Relaxed structures: TiVO4

In TiVO4, every V atom was replaced by Ge, Nb or Ta. Each began in the structure of TiVO4, and the atoms and the lattice relaxed within its symmetry.

TiNbO4 (I-4m2), held on the lattice of TiVO4, relaxed in r2SCAN (VASP):
{"group": "I-4m2", "cell": {"a": 3.753, "c": 9.448}, "sites": [["Nb", "2d", 0, 0.5, 0.75], ["O", "4e", 0, 0, 0.209], ["O", "4f", 0, 0.5, 0.5364], ["Ti", "2a", 0, 0, 0]]}

TiNbO4 (I-4m2), held on the lattice of TiVO4, relaxed in PBEsol (VASP):
{"group": "I-4m2", "cell": {"a": 3.744, "c": 9.373}, "sites": [["Nb", "2d", 0, 0.5, 0.75], ["O", "4e", 0, 0, 0.2107], ["O", "4f", 0, 0.5, 0.5352], ["Ti", "2a", 0, 0, 0]]}
